Relaxed structures: ZrTe

Films of ZrTe with (10-10) faces were cut to different thicknesses. Each has the bulk's composition, and bare surfaces. The in-plane lattice was held at the bulk's, and all atoms relaxed.

The (10-10) surface of ZrTe (P63/mmc), 6.4 Å film, relaxed in PBEsol (VASP):
8
Lattice="3.6901 0 0 0 7.8666 0 0 0 18.3377" pbc="T T F"
Te 0 1.967 6.426
Zr 1.845 0.288 7.927
Zr 1.845 3.645 7.927
Te 0 5.9 8.077
Te 1.845 1.967 10.261
Zr 0 4.222 10.411
Zr 0 7.578 10.411
Te 1.845 5.9 11.912

The (10-10) surface of ZrTe (P63/mmc), 9.6 Å film, relaxed in PBEsol (VASP):
12
Lattice="3.6901 0 0 0 7.8666 0 0 0 21.5403" pbc="T T F"
Te 0 1.967 6.468
Zr 1.845 0.173 7.864
Zr 1.845 3.761 7.864
Te 0 5.9 8.425
Te 1.845 1.967 9.908
Zr 0 0 10.77
Zr 0 3.933 10.77
Te 1.845 5.9 11.632
Te 0 1.967 13.115
Zr 1.845 4.106 13.677
Zr 1.845 7.694 13.677
Te 0 5.9 15.072

The (10-10) surface of ZrTe (P63/mmc), 12.8 Å film, relaxed in PBEsol (VASP):
16
Lattice="3.6901 0 0 0 7.8666 0 0 0 24.743" pbc="T T F"
Te 0 1.967 6.395
Zr 1.845 0.173 7.783
Zr 1.845 3.76 7.783
Te 0 5.9 8.433
Te 1.845 1.967 9.859
Zr 0 3.994 10.708
Zr 0 7.806 10.708
Te 1.845 5.9 11.853
Te 0 1.967 12.89
Zr 1.845 0.06 14.035
Zr 1.845 3.873 14.035
Te 0 5.9 14.884
Te 1.845 1.967 16.31
Zr 0 4.106 16.959
Zr 0 7.694 16.959
Te 1.845 5.9 18.348
